Relaxed structures: Ti2VSnSe8

Biaxial strain was applied to Ti2VSnSe8 in the (0001) plane. Positive strain is tensile. The atoms and the rest of the lattice relaxed, so that the only stress is the imposed one.

Ti2VSnSe8 (P-3m1), -1.2% biaxial strain in the (0001) plane, spin-polarized, relaxed in PBE+D3(BJ) (VASP):
{"group": "P-3m1", "cell": {"a": 3.524, "c": 23.608}, "sites": [["Se", "2d", "1/3", "2/3", 0.0722], ["Se", "2d", "1/3", "2/3", 0.3229], ["Se", "2d", "1/3", "2/3", 0.5626], ["Se", "2d", "1/3", "2/3", 0.8074], ["Sn", "1a", 0, 0, 0], ["Ti", "2c", 0, 0, 0.2576], ["V", "1b", 0, 0, 0.5]]}

Ti2VSnSe8 (P-3m1), -2.4% biaxial strain in the (0001) plane, spin-polarized, relaxed in PBE+D3(BJ) (VASP):
{"group": "P-3m1", "cell": {"a": 3.481, "c": 23.821}, "sites": [["Se", "2d", "1/3", "2/3", 0.0723], ["Se", "2d", "1/3", "2/3", 0.323], ["Se", "2d", "1/3", "2/3", 0.5629], ["Se", "2d", "1/3", "2/3", 0.8077], ["Sn", "1a", 0, 0, 0], ["Ti", "2c", 0, 0, 0.2576], ["V", "1b", 0, 0, 0.5]]}

Ti2VSnSe8 (P-3m1), -3.6% biaxial strain in the (0001) plane, spin-polarized, relaxed in PBE+D3(BJ) (VASP):
{"group": "P-3m1", "cell": {"a": 3.438, "c": 24.154}, "sites": [["Se", "2d", "1/3", "2/3", 0.0721], ["Se", "2d", "1/3", "2/3", 0.3225], ["Se", "2d", "1/3", "2/3", 0.563], ["Se", "2d", "1/3", "2/3", 0.808], ["Sn", "1a", 0, 0, 0], ["Ti", "2c", 0, 0, 0.2573], ["V", "1b", 0, 0, 0.5]]}

Ti2VSnSe8 (P-3m1), -3.6% biaxial strain in the (0001) plane, other dimensions held, spin-polarized, relaxed in PBE+D3(BJ) (VASP):
{"group": "P-3m1", "cell": {"a": 3.438, "c": 23.433}, "sites": [["Se", "2d", "1/3", "2/3", 0.0741], ["Se", "2d", "1/3", "2/3", 0.3241], ["Se", "2d", "1/3", "2/3", 0.5643], ["Se", "2d", "1/3", "2/3", 0.8095], ["Sn", "1a", 0, 0, 0], ["Ti", "2c", 0, 0, 0.2571], ["V", "1b", 0, 0, 0.5]]}
